Relaxed structures: CaSrO4

Films of CaSrO4 with (100) faces were cut to different thicknesses. Each has the bulk's composition, and bare surfaces. The in-plane lattice was held at the bulk's, and all atoms relaxed.

The (100) surface of CaSrO4 (I422), 4.9 Å film, relaxed in PBEsol:
12
Lattice="4.851 0 0 0 6.3066 0 0 0 16.4761" pbc="T T F"
O 4.129 1.7 6.564
O 0.722 4.606 6.564
Sr 2.426 0 6.963
Ca 2.426 3.153 7.289
O 0.423 1.615 7.513
O 4.428 4.692 7.513
O 2.848 1.539 8.963
O 2.003 4.768 8.963
Ca 0 0 9.187
Sr 0 3.153 9.513
O 1.703 1.453 9.912
O 3.148 4.853 9.912

The (100) surface of CaSrO4 (I422), 7.3 Å film, relaxed in PBEsol:
18
Lattice="4.851 0 0 0 6.3066 0 0 0 18.9016" pbc="T T F"
O 4.191 1.7 6.669
O 0.66 4.607 6.669
Sr 2.426 0 6.95
Ca 2.426 3.153 7.236
O 0.55 1.574 7.526
O 4.301 4.732 7.526
O 2.909 1.536 8.882
O 1.942 4.771 8.882
Ca 0 0 9.451
Sr 0 3.153 9.451
O 1.942 1.536 10.019
O 2.909 4.771 10.019
O 4.301 1.574 11.376
O 0.55 4.732 11.376
Ca 2.426 3.153 11.665
Sr 2.426 0 11.952
O 0.66 1.7 12.232
O 4.191 4.607 12.232

The (100) surface of CaSrO4 (I422), 9.7 Å film, relaxed in PBEsol:
24
Lattice="4.851 0 0 0 6.3066 0 0 0 21.3271" pbc="T T F"
O 4.163 1.713 6.693
O 0.688 4.594 6.693
Sr 2.426 0 6.973
Ca 2.426 3.153 7.266
O 0.543 1.557 7.506
O 4.308 4.75 7.506
O 2.854 1.543 8.94
O 1.997 4.764 8.94
Ca 0 0 9.423
Sr 0 3.153 9.406
O 1.847 1.56 10.036
O 3.004 4.747 10.036
O 4.272 1.593 11.291
O 0.579 4.713 11.291
Sr 2.426 0 11.921
Ca 2.426 3.153 11.904
O 0.429 1.611 12.387
O 4.422 4.696 12.387
O 2.969 1.597 13.821
O 1.882 4.71 13.821
Ca 0 0 14.061
Sr 0 3.153 14.354
O 1.737 1.441 14.634
O 3.114 4.866 14.634

The (100) surface of CaSrO4 (I422), 12.1 Å film, relaxed in PBEsol:
30
Lattice="4.851 0 0 0 6.3066 0 0 0 23.7526" pbc="T T F"
O 4.172 1.706 6.674
O 0.679 4.601 6.674
Sr 2.426 0 6.958
Ca 2.426 3.153 7.261
O 0.541 1.561 7.51
O 4.31 4.746 7.51
O 2.883 1.54 8.923
O 1.968 4.767 8.923
Ca 0 0 9.42
Sr 0 3.153 9.425
O 1.871 1.576 10.013
O 2.98 4.731 10.013
O 4.326 1.592 11.349
O 0.525 4.714 11.349
Sr 2.426 0 11.876
Ca 2.426 3.153 11.876
O 0.525 1.592 12.404
O 4.326 4.714 12.404
O 2.98 1.576 13.74
O 1.871 4.731 13.74
Ca 0 0 14.333
Sr 0 3.153 14.328
O 1.968 1.54 14.83
O 2.883 4.767 14.83
O 4.31 1.561 16.243
O 0.541 4.746 16.243
Ca 2.426 3.153 16.492
Sr 2.426 0 16.795
O 0.679 1.706 17.079
O 4.172 4.601 17.079
